Relaxed structures: MgLa2Sn9

One point defect at a time was put into MgLa2Sn9: Sn vacancy (site 3 of 4); La vacancy; Mg-on-La antisite. The perfect cell has 24 atoms. Its lattice was held, and the atoms relaxed.

MgLa2Sn9 (P4/mmm), relaxed in r2SCAN:
{"group": "P4/mmm", "cell": {"a": 4.775, "c": 14.175}, "sites": [["La", "2g", 0, 0, 0.3353], ["Mg", "1a", 0, 0, 0], ["Sn", "1c", 0.5, 0.5, 0], ["Sn", "2e", 0, 0.5, 0.5], ["Sn", "2h", 0.5, 0.5, 0.328], ["Sn", "4i", 0, 0.5, 0.1552]]}

MgLa2Sn9 (P4/mmm), relaxed in PBEsol:
{"group": "P4/mmm", "cell": {"a": 4.717, "c": 14.025}, "sites": [["La", "2g", 0, 0, 0.3359], ["Mg", "1a", 0, 0, 0], ["Sn", "1c", 0.5, 0.5, 0], ["Sn", "2e", 0, 0.5, 0.5], ["Sn", "2h", 0.5, 0.5, 0.329], ["Sn", "4i", 0, 0.5, 0.1574]]}

MgLa2Sn9 (P4/mmm), relaxed in r2SCAN+SOC:
{"group": "P4/mmm", "cell": {"a": 4.777, "c": 14.155}, "sites": [["La", "2g", 0, 0, 0.335], ["Mg", "1a", 0, 0, 0], ["Sn", "1c", 0.5, 0.5, 0], ["Sn", "2e", 0, 0.5, 0.5], ["Sn", "2h", 0.5, 0.5, 0.3281], ["Sn", "4i", 0, 0.5, 0.155]]}

A neutral Sn vacancy (site 3 of 4) in MgLa2Sn9 (P4/mmm), 24-atom cell, relaxed in r2SCAN:
{"group": "I4mm", "cell": {"a": 6.753, "c": 28.351}, "sites": [["La", "4b", 0, 0.5, 0.1659], ["La", "4b", 0, 0.5, 0.3317], ["Mg", "4b", 0, 0.5, 0.0012], ["Sn", "2a", 0, 0, 0.0006], ["Sn", "2a", 0, 0, 0.34], ["Sn", "2a", 0, 0, 0.5027], ["Sn", "2a", 0, 0, 0.6658], ["Sn", "2a", 0, 0, 0.833], ["Sn", "8c", 0.2434, 0.2434, 0.0781], ["Sn", "8c", 0.2454, 0.2454, 0.7481], ["Sn", "8c", 0.2486, 0.2486, 0.4228]]}

A neutral Sn vacancy (site 3 of 4) in MgLa2Sn9 (P4/mmm), 24-atom cell, relaxed in PBEsol:
{"group": "I4mm", "cell": {"a": 6.671, "c": 28.049}, "sites": [["La", "4b", 0, 0.5, 0.1666], ["La", "4b", 0, 0.5, 0.332], ["Mg", "4b", 0, 0.5, 0.0014], ["Sn", "2a", 0, 0, 0.0003], ["Sn", "2a", 0, 0, 0.3366], ["Sn", "2a", 0, 0, 0.502], ["Sn", "2a", 0, 0, 0.6645], ["Sn", "2a", 0, 0, 0.8326], ["Sn", "8c", 0.2456, 0.2456, 0.0797], ["Sn", "8c", 0.2494, 0.2494, 0.4218], ["Sn", "8c", 0.2499, 0.2499, 0.2484]]}

A neutral Sn vacancy (site 3 of 4) in MgLa2Sn9 (P4/mmm), 24-atom cell, relaxed in r2SCAN+SOC:
{"group": "I4mm", "cell": {"a": 6.756, "c": 28.31}, "sites": [["La", "4b", 0, 0.5, 0.1658], ["La", "4b", 0, 0.5, 0.3319], ["Mg", "4b", 0, 0.5, 0.0011], ["Sn", "2a", 0, 0, 0.0005], ["Sn", "2a", 0, 0, 0.3398], ["Sn", "2a", 0, 0, 0.5029], ["Sn", "2a", 0, 0, 0.6658], ["Sn", "2a", 0, 0, 0.833], ["Sn", "8c", 0.2433, 0.2433, 0.0781], ["Sn", "8c", 0.2458, 0.2458, 0.7481], ["Sn", "8c", 0.2484, 0.2484, 0.4228]]}

A neutral La vacancy in MgLa2Sn9 (P4/mmm), 24-atom cell, relaxed in r2SCAN:
{"group": "I4mm", "cell": {"a": 6.753, "c": 28.351}, "sites": [["La", "2a", 0, 0, 0.3328], ["La", "2a", 0, 0, 0.6646], ["La", "2a", 0, 0, 0.8266], ["Mg", "2a", 0, 0, 0.5153], ["Mg", "2a", 0, 0, 0.9971], ["Sn", "4b", 0, 0.5, 0.0019], ["Sn", "4b", 0, 0.5, 0.1667], ["Sn", "4b", 0, 0.5, 0.3364], ["Sn", "8c", 0.2302, 0.2302, 0.0821], ["Sn", "8c", 0.2337, 0.2337, 0.2431], ["Sn", "8c", 0.2475, 0.2475, 0.9213]]}

A neutral La vacancy in MgLa2Sn9 (P4/mmm), 24-atom cell, relaxed in PBEsol:
{"group": "I4mm", "cell": {"a": 6.671, "c": 28.049}, "sites": [["La", "2a", 0, 0, 0.3336], ["La", "2a", 0, 0, 0.6665], ["La", "2a", 0, 0, 0.829], ["Mg", "2a", 0, 0, 0.5078], ["Mg", "2a", 0, 0, 0.9995], ["Sn", "4b", 0, 0.5, 0.0013], ["Sn", "4b", 0, 0.5, 0.1652], ["Sn", "4b", 0, 0.5, 0.3331], ["Sn", "8c", 0.2359, 0.2359, 0.0831], ["Sn", "8c", 0.2372, 0.2372, 0.245], ["Sn", "8c", 0.2472, 0.2472, 0.921]]}

A neutral La vacancy in MgLa2Sn9 (P4/mmm), 24-atom cell, relaxed in r2SCAN+SOC:
{"group": "I4mm", "cell": {"a": 6.756, "c": 28.31}, "sites": [["La", "2a", 0, 0, 0.3327], ["La", "2a", 0, 0, 0.6645], ["La", "2a", 0, 0, 0.8265], ["Mg", "2a", 0, 0, 0.515], ["Mg", "2a", 0, 0, 0.9968], ["Sn", "4b", 0, 0.5, 0.0022], ["Sn", "4b", 0, 0.5, 0.1669], ["Sn", "4b", 0, 0.5, 0.3368], ["Sn", "8c", 0.2302, 0.2302, 0.0819], ["Sn", "8c", 0.2336, 0.2336, 0.243], ["Sn", "8c", 0.2478, 0.2478, 0.9213]]}

A neutral Mg-on-La antisite in MgLa2Sn9 (P4/mmm), 24-atom cell, relaxed in r2SCAN:
{"group": "I4mm", "cell": {"a": 6.753, "c": 28.351}, "sites": [["La", "2a", 0, 0, 0.3362], ["La", "2a", 0, 0, 0.6682], ["La", "2a", 0, 0, 0.8256], ["Mg", "2a", 0, 0, 0.0005], ["Mg", "2a", 0, 0, 0.1611], ["Mg", "2a", 0, 0, 0.4953], ["Sn", "4b", 0, 0.5, 0.0041], ["Sn", "4b", 0, 0.5, 0.1669], ["Sn", "4b", 0, 0.5, 0.3404], ["Sn", "8c", 0.2314, 0.2314, 0.245], ["Sn", "8c", 0.2406, 0.2406, 0.9221], ["Sn", "8c", 0.2408, 0.2408, 0.0804]]}

A neutral Mg-on-La antisite in MgLa2Sn9 (P4/mmm), 24-atom cell, relaxed in PBEsol:
{"group": "I4mm", "cell": {"a": 6.671, "c": 28.049}, "sites": [["La", "2a", 0, 0, 0.3358], ["La", "2a", 0, 0, 0.6682], ["La", "2a", 0, 0, 0.8283], ["Mg", "2a", 0, 0, 0.0002], ["Mg", "2a", 0, 0, 0.1642], ["Mg", "2a", 0, 0, 0.5004], ["Sn", "4b", 0, 0.5, 0.0016], ["Sn", "4b", 0, 0.5, 0.1652], ["Sn", "4b", 0, 0.5, 0.3357], ["Sn", "8c", 0.2368, 0.2368, 0.2468], ["Sn", "8c", 0.2413, 0.2413, 0.0814], ["Sn", "8c", 0.2449, 0.2449, 0.9213]]}

A neutral Mg-on-La antisite in MgLa2Sn9 (P4/mmm), 24-atom cell, relaxed in r2SCAN+SOC:
{"group": "I4mm", "cell": {"a": 6.756, "c": 28.31}, "sites": [["La", "2a", 0, 0, 0.3363], ["La", "2a", 0, 0, 0.6681], ["La", "2a", 0, 0, 0.8255], ["Mg", "2a", 0, 0, 0.0006], ["Mg", "2a", 0, 0, 0.1611], ["Mg", "2a", 0, 0, 0.495], ["Sn", "4b", 0, 0.5, 0.0042], ["Sn", "4b", 0, 0.5, 0.1671], ["Sn", "4b", 0, 0.5, 0.3404], ["Sn", "8c", 0.2312, 0.2312, 0.245], ["Sn", "8c", 0.2404, 0.2404, 0.9221], ["Sn", "8c", 0.2408, 0.2408, 0.0804]]}
